Relaxed structures: Zr3NbTi4Si8

In Zr3NbTi4Si8, every Nb atom was replaced by V, Mo, Hf or Ta. Each began in the structure of Zr3NbTi4Si8, and the atoms and the lattice relaxed within its symmetry.

Zr3NbTi4Si8 (Pmm2), unstable to distortion according to a learned potential, relaxed in revPBE (SIESTA):
{"group": "Pmm2", "cell": {"a": 3.765, "b": 7.646, "c": 9.125}, "sites": [["Nb", "1b", 0, 0.5, 0.5319], ["Si", "2g", 0, 0.2564, 0.7775], ["Si", "2g", 0, 0.2646, 0.2714], ["Si", "2h", 0.5, 0.2576, 0.5316], ["Si", "2h", 0.5, 0.2624, 0.0204], ["Ti", "1b", 0, 0.5, 0.0235], ["Ti", "1c", 0.5, 0, 0.7742], ["Ti", "1d", 0.5, 0.5, 0.2775], ["Ti", "1d", 0.5, 0.5, 0.7788], ["Zr", "1a", 0, 0, 0.0151], ["Zr", "1a", 0, 0, 0.531], ["Zr", "1c", 0.5, 0, 0.2723]]}

Zr3VTi4Si8 (Pmm2), unstable to distortion according to a learned potential, relaxed in revPBE (SIESTA):
{"group": "Pmm2", "cell": {"a": 3.75, "b": 7.473, "c": 9.269}, "sites": [["Si", "2g", 0, 0.2557, 0.7569], ["Si", "2g", 0, 0.2646, 0.2681], ["Si", "2h", 0.5, 0.2643, 0.0327], ["Si", "2h", 0.5, 0.2695, 0.5459], ["Ti", "1b", 0, 0.5, 0.0384], ["Ti", "1c", 0.5, 0, 0.752], ["Ti", "1d", 0.5, 0.5, 0.3022], ["Ti", "1d", 0.5, 0.5, 0.7948], ["V", "1b", 0, 0.5, 0.5486], ["Zr", "1a", 0, 0, 0.5103], ["Zr", "1a", 0, 0, 0.9961], ["Zr", "1c", 0.5, 0, 0.2564]]}

Zr3MoTi4Si8 (Pmm2), unstable to distortion according to a learned potential, relaxed in revPBE (SIESTA):
{"group": "Pmm2", "cell": {"a": 3.748, "b": 7.453, "c": 9.408}, "sites": [["Mo", "1b", 0, 0.5, 0.5524], ["Si", "2g", 0, 0.2542, 0.7579], ["Si", "2g", 0, 0.2639, 0.2623], ["Si", "2h", 0.5, 0.2636, 0.541], ["Si", "2h", 0.5, 0.2643, 0.04], ["Ti", "1b", 0, 0.5, 0.0359], ["Ti", "1c", 0.5, 0, 0.7514], ["Ti", "1d", 0.5, 0.5, 0.2963], ["Ti", "1d", 0.5, 0.5, 0.7998], ["Zr", "1a", 0, 0, 0.5108], ["Zr", "1a", 0, 0, 0.9972], ["Zr", "1c", 0.5, 0, 0.2598]]}

Zr3HfTi4Si8 (Pmm2), unstable to distortion according to a learned potential, relaxed in revPBE (SIESTA):
{"group": "Pmm2", "cell": {"a": 3.798, "b": 7.576, "c": 9.352}, "sites": [["Hf", "1b", 0, 0.5, 0.503], ["Si", "2g", 0, 0.255, 0.7851], ["Si", "2g", 0, 0.263, 0.2567], ["Si", "2h", 0.5, 0.2524, 0.5531], ["Si", "2h", 0.5, 0.2607, 0.0115], ["Ti", "1b", 0, 0.5, 0.0038], ["Ti", "1c", 0.5, 0, 0.7929], ["Ti", "1d", 0.5, 0.5, 0.2445], ["Ti", "1d", 0.5, 0.5, 0.7654], ["Zr", "1a", 0, 0, 0.0347], ["Zr", "1a", 0, 0, 0.5529], ["Zr", "1c", 0.5, 0, 0.2959]]}

Zr3TaTi4Si8 (Pmm2), unstable to distortion according to a learned potential, relaxed in revPBE (SIESTA):
{"group": "Pmm2", "cell": {"a": 3.764, "b": 7.642, "c": 9.119}, "sites": [["Si", "2g", 0, 0.2567, 0.7778], ["Si", "2g", 0, 0.2647, 0.2714], ["Si", "2h", 0.5, 0.2583, 0.5306], ["Si", "2h", 0.5, 0.2625, 0.02], ["Ta", "1b", 0, 0.5, 0.5309], ["Ti", "1b", 0, 0.5, 0.0233], ["Ti", "1c", 0.5, 0, 0.7751], ["Ti", "1d", 0.5, 0.5, 0.2776], ["Ti", "1d", 0.5, 0.5, 0.7776], ["Zr", "1a", 0, 0, 0.0163], ["Zr", "1a", 0, 0, 0.5322], ["Zr", "1c", 0.5, 0, 0.2734]]}
